Relaxed structures: InAl2GaBAs5

Biaxial strain was applied to InAl2GaBAs5 in the (001) plane. Positive strain is tensile. Indices refer to the conventional cell of the ordered crystal (Cm). The atoms and the rest of the lattice relaxed, so that the only stress is the imposed one.

InAl2GaBAs5 (Cm), +1% biaxial strain in the (001) plane, relaxed in HSE06:
{"group": "Cm", "cell": {"a": 20.81, "b": 3.959, "c": 5.541, "beta": 105.15}, "sites": [["Al", "2a", 0.1081, 0.5, 0.6007], ["Al", "2a", 0.3905, 0, 0.3957], ["As", "2a", 0.1067, 0, 0.3453], ["As", "2a", 0.2121, 0.5, 0.9498], ["As", "2a", 0.3002, 0, 0.6112], ["As", "2a", 0.3809, 0.5, 0.1251], ["As", "2a", 0.4997, 0, 0.6992], ["B", "2a", 0.2974, 0.5, 0.8163], ["Ga", "2a", 0.2104, 0, 0.214], ["In", "2a", 0.494, 0.5, 0.9927]]}

InAl2GaBAs5 (Cm), +1% biaxial strain in the (001) plane, relaxed in PBEsol:
{"group": "Cm", "cell": {"a": 20.77, "b": 3.95, "c": 5.515, "beta": 105.09}, "sites": [["Al", "2a", 0.1084, 0.5, 0.6012], ["Al", "2a", 0.3902, 0, 0.3958], ["As", "2a", 0.1069, 0, 0.3441], ["As", "2a", 0.2123, 0.5, 0.9508], ["As", "2a", 0.3, 0, 0.613], ["As", "2a", 0.3805, 0.5, 0.1242], ["As", "2a", 0.4997, 0, 0.698], ["B", "2a", 0.2972, 0.5, 0.8154], ["Ga", "2a", 0.2109, 0, 0.2146], ["In", "2a", 0.4938, 0.5, 0.993]]}

InAl2GaBAs5 (Cm), +1% biaxial strain in the (001) plane, relaxed in r2SCAN:
{"group": "Cm", "cell": {"a": 20.814, "b": 3.967, "c": 5.532, "beta": 105.12}, "sites": [["Al", "2a", 0.1094, 0.5, 0.6045], ["Al", "2a", 0.392, 0, 0.3998], ["As", "2a", 0.0002, 0.5, 0.3014], ["As", "2a", 0.1189, 0, 0.874], ["As", "2a", 0.1999, 0.5, 0.3904], ["As", "2a", 0.2883, 0, 0.0496], ["As", "2a", 0.393, 0.5, 0.654], ["B", "2a", 0.2028, 0, 0.1829], ["Ga", "2a", 0.2897, 0.5, 0.7862], ["In", "2a", 0.0057, 0, 0.0072]]}

InAl2GaBAs5 (Cm), +2% biaxial strain in the (001) plane, relaxed in HSE06:
{"group": "Cm", "cell": {"a": 20.954, "b": 3.998, "c": 5.499, "beta": 104.58}, "sites": [["Al", "2a", 0.1082, 0.5, 0.6009], ["Al", "2a", 0.3906, 0, 0.3952], ["As", "2a", 0.1065, 0, 0.3456], ["As", "2a", 0.2121, 0.5, 0.9502], ["As", "2a", 0.3001, 0, 0.6107], ["As", "2a", 0.3808, 0.5, 0.1251], ["As", "2a", 0.4996, 0, 0.6985], ["B", "2a", 0.2975, 0.5, 0.8172], ["Ga", "2a", 0.2104, 0, 0.2143], ["In", "2a", 0.4942, 0.5, 0.9923]]}

InAl2GaBAs5 (Cm), +2% biaxial strain in the (001) plane, relaxed in PBEsol:
{"group": "Cm", "cell": {"a": 20.914, "b": 3.989, "c": 5.468, "beta": 104.51}, "sites": [["Al", "2a", 0.1096, 0.5, 0.6047], ["Al", "2a", 0.3914, 0, 0.3985], ["As", "2a", 0.0004, 0.5, 0.3029], ["As", "2a", 0.1196, 0, 0.8759], ["As", "2a", 0.2001, 0.5, 0.3874], ["As", "2a", 0.2876, 0, 0.0488], ["As", "2a", 0.3933, 0.5, 0.6556], ["B", "2a", 0.2027, 0, 0.1837], ["Ga", "2a", 0.2892, 0.5, 0.7851], ["In", "2a", 0.006, 0, 0.0073]]}

InAl2GaBAs5 (Cm), +2% biaxial strain in the (001) plane, relaxed in r2SCAN:
{"group": "Cm", "cell": {"a": 20.959, "b": 4.006, "c": 5.488, "beta": 104.55}, "sites": [["Al", "2a", 0.1082, 0.5, 0.6003], ["Al", "2a", 0.3908, 0, 0.395], ["As", "2a", 0.1068, 0, 0.3464], ["As", "2a", 0.2117, 0.5, 0.9508], ["As", "2a", 0.3, 0, 0.6092], ["As", "2a", 0.381, 0.5, 0.1259], ["As", "2a", 0.4996, 0, 0.6978], ["B", "2a", 0.2973, 0.5, 0.818], ["Ga", "2a", 0.2103, 0, 0.2142], ["In", "2a", 0.4944, 0.5, 0.9924]]}

InAl2GaBAs5 (Cm), +3% biaxial strain in the (001) plane, relaxed in HSE06:
{"group": "Cm", "cell": {"a": 21.101, "b": 4.037, "c": 5.456, "beta": 104.02}, "sites": [["Al", "2a", 0.1092, 0.5, 0.6053], ["Al", "2a", 0.3917, 0, 0.3991], ["As", "2a", 0.0006, 0.5, 0.3023], ["As", "2a", 0.1193, 0, 0.875], ["As", "2a", 0.2, 0.5, 0.3897], ["As", "2a", 0.2878, 0, 0.0493], ["As", "2a", 0.3937, 0.5, 0.6541], ["B", "2a", 0.2024, 0, 0.1818], ["Ga", "2a", 0.2896, 0.5, 0.7853], ["In", "2a", 0.0057, 0, 0.0082]]}

InAl2GaBAs5 (Cm), +3% biaxial strain in the (001) plane, relaxed in PBEsol:
{"group": "Cm", "cell": {"a": 21.063, "b": 4.028, "c": 5.42, "beta": 103.95}, "sites": [["Al", "2a", 0.1094, 0.5, 0.6052], ["Al", "2a", 0.3913, 0, 0.3984], ["As", "2a", 0.0006, 0.5, 0.3038], ["As", "2a", 0.1197, 0, 0.876], ["As", "2a", 0.2002, 0.5, 0.3875], ["As", "2a", 0.2876, 0, 0.0484], ["As", "2a", 0.3935, 0.5, 0.6554], ["B", "2a", 0.2026, 0, 0.1828], ["Ga", "2a", 0.2892, 0.5, 0.7846], ["In", "2a", 0.0059, 0, 0.0078]]}

InAl2GaBAs5 (Cm), +3% biaxial strain in the (001) plane, relaxed in r2SCAN:
{"group": "Cm", "cell": {"a": 21.107, "b": 4.046, "c": 5.445, "beta": 103.99}, "sites": [["Al", "2a", 0.1082, 0.5, 0.6004], ["Al", "2a", 0.3909, 0, 0.3945], ["As", "2a", 0.1067, 0, 0.3466], ["As", "2a", 0.2118, 0.5, 0.9512], ["As", "2a", 0.2999, 0, 0.6089], ["As", "2a", 0.3809, 0.5, 0.1259], ["As", "2a", 0.4994, 0, 0.697], ["B", "2a", 0.2974, 0.5, 0.8189], ["Ga", "2a", 0.2103, 0, 0.2146], ["In", "2a", 0.4945, 0.5, 0.9919]]}

InAl2GaBAs5 (Cm), +3% biaxial strain in the (001) plane, other dimensions held, relaxed in HSE06:
{"group": "Cm", "cell": {"a": 21.124, "b": 4.037, "c": 5.596, "beta": 104.54}, "sites": [["Al", "2a", 0.1081, 0.5, 0.5997], ["Al", "2a", 0.3905, 0, 0.3944], ["As", "2a", 0.1064, 0, 0.3462], ["As", "2a", 0.2121, 0.5, 0.9502], ["As", "2a", 0.3001, 0, 0.6103], ["As", "2a", 0.381, 0.5, 0.1249], ["As", "2a", 0.4994, 0, 0.6995], ["B", "2a", 0.2977, 0.5, 0.8196], ["Ga", "2a", 0.2103, 0, 0.2146], ["In", "2a", 0.4945, 0.5, 0.9906]]}

InAl2GaBAs5 (Cm), +3% biaxial strain in the (001) plane, other dimensions held, relaxed in PBEsol:
{"group": "Cm", "cell": {"a": 21.084, "b": 4.028, "c": 5.573, "beta": 104.5}, "sites": [["Al", "2a", 0.1097, 0.5, 0.6057], ["Al", "2a", 0.3916, 0, 0.3997], ["As", "2a", 0.0006, 0.5, 0.3017], ["As", "2a", 0.1194, 0, 0.8761], ["As", "2a", 0.2001, 0.5, 0.3878], ["As", "2a", 0.2876, 0, 0.0488], ["As", "2a", 0.3934, 0.5, 0.6549], ["B", "2a", 0.2025, 0, 0.1812], ["Ga", "2a", 0.2893, 0.5, 0.7848], ["In", "2a", 0.0057, 0, 0.0091]]}

InAl2GaBAs5 (Cm), +3% biaxial strain in the (001) plane, other dimensions held, relaxed in r2SCAN:
{"group": "Cm", "cell": {"a": 21.128, "b": 4.046, "c": 5.586, "beta": 104.51}, "sites": [["Al", "2a", 0.108, 0.5, 0.5992], ["Al", "2a", 0.3906, 0, 0.3942], ["As", "2a", 0.1067, 0, 0.3469], ["As", "2a", 0.2117, 0.5, 0.9508], ["As", "2a", 0.3, 0, 0.6088], ["As", "2a", 0.3812, 0.5, 0.1258], ["As", "2a", 0.4994, 0, 0.6989], ["B", "2a", 0.2975, 0.5, 0.8204], ["Ga", "2a", 0.2102, 0, 0.2144], ["In", "2a", 0.4947, 0.5, 0.9906]]}
